Relaxed structures: Ag2In3

In Ag2In3 at 0.5 GPa, every Ag atom was replaced by Ni, Pd or Au. Each began in the structure of Ag2In3, and the atoms and the lattice relaxed at 0.5 GPa within its symmetry.

Ag2In3 (C2/m), at 0.5 GPa, relaxed in PBEsol (our DFT code):
{"group": "C2/m", "cell": {"a": 5.699, "b": 3.225, "c": 11.538, "beta": 99.56}, "sites": [["Ag", "4i", 0.1002, 0.5, 0.3054], ["In", "2c", 0, 0, 0.5], ["In", "4i", 0.2032, 0, 0.112]]}

Ag2In3 (C2/m), at 0.5 GPa, relaxed in r2SCAN (our DFT code):
{"group": "C2/m", "cell": {"a": 5.789, "b": 3.255, "c": 11.625, "beta": 99.44}, "sites": [["Ag", "4i", 0.0992, 0.5, 0.305], ["In", "2c", 0, 0, 0.5], ["In", "4i", 0.203, 0, 0.1116]]}

Ag2In3 (C2/m), at 0.5 GPa, relaxed in vdW-DF-C09 (SIESTA):
{"group": "C2/m", "cell": {"a": 5.64, "b": 3.247, "c": 11.708, "beta": 99.32}, "sites": [["Ag", "4i", 0.1015, 0.5, 0.3053], ["In", "2c", 0, 0, 0.5], ["In", "4i", 0.2044, 0, 0.1115]]}

Ni2In3 (C2/m), at 0.5 GPa, relaxed in PBEsol (our DFT code):
{"group": "C2/m", "cell": {"a": 5.586, "b": 3.027, "c": 10.472, "beta": 98.73}, "sites": [["In", "2c", 0, 0, 0.5], ["In", "4i", 0.2494, 0, 0.1308], ["Ni", "4i", 0.1244, 0.5, 0.3148]]}

Ni2In3 (C2/m), at 0.5 GPa, relaxed in vdW-DF-C09 (SIESTA):
{"group": "C2/m", "cell": {"a": 5.529, "b": 3.041, "c": 10.602, "beta": 98.43}, "sites": [["In", "2c", 0, 0, 0.5], ["In", "4i", 0.2476, 0, 0.1299], ["Ni", "4i", 0.123, 0.5, 0.3147]]}

Pd2In3 (C2/m), at 0.5 GPa, relaxed in PBEsol (our DFT code):
{"group": "C2/m", "cell": {"a": 5.547, "b": 3.152, "c": 11.035, "beta": 99.0}, "sites": [["In", "2c", 0, 0, 0.5], ["In", "4i", 0.2195, 0, 0.1208], ["Pd", "4i", 0.1097, 0.5, 0.3112]]}

Pd2In3 (C2/m), at 0.5 GPa, relaxed in vdW-DF-C09 (SIESTA):
{"group": "C2/m", "cell": {"a": 5.554, "b": 3.164, "c": 11.168, "beta": 99.08}, "sites": [["In", "2c", 0, 0, 0.5], ["In", "4i", 0.2171, 0, 0.1205], ["Pd", "4i", 0.1085, 0.5, 0.311]]}

Au2In3 (C2/m), at 0.5 GPa, relaxed in PBEsol (our DFT code):
{"group": "C2/m", "cell": {"a": 6.093, "b": 4.008, "c": 9.388, "beta": 98.39}, "sites": [["Au", "4i", 0.0998, 0.5, 0.31], ["In", "2c", 0, 0, 0.5], ["In", "4i", 0.2, 0, 0.1225]]}

Au2In3 (C2/m), at 0.5 GPa, relaxed in r2SCAN (our DFT code):
{"group": "C2/m", "cell": {"a": 6.425, "b": 3.996, "c": 9.36, "beta": 101.08}, "sites": [["Au", "4i", 0.1008, 0.5, 0.3106], ["In", "2c", 0, 0, 0.5], ["In", "4i", 0.2025, 0, 0.1247]]}
